Relaxed structures: BaAl4

Films of BaAl4 with (100) faces were cut to different thicknesses. Each has the bulk's composition, and bare surfaces. The in-plane lattice was held at the bulk's, and all atoms relaxed.

The (100) surface of BaAl4 (I4/mmm), 9.1 Å film, relaxed in PBEsol (GPAW):
20
Lattice="11.244 0 0 0 4.5274 0 0 0 19.7912" pbc="T T F"
Al 1.342 2.264 6.416
Ba 5.622 2.264 6.388
Al 9.902 2.264 6.416
Al 2.729 0 6.608
Al 8.515 0 6.608
Al 4.298 0 8.74
Al 6.946 0 8.74
Al 2.772 2.264 8.738
Al 8.472 2.264 8.738
Ba 0 0 8.789
Ba 5.622 2.264 11.003
Al 2.85 0 11.053
Al 8.394 0 11.053
Al 1.324 2.264 11.051
Al 9.92 2.264 11.051
Al 2.893 2.264 13.183
Al 8.351 2.264 13.183
Ba 0 0 13.404
Al 4.28 0 13.375
Al 6.964 0 13.375
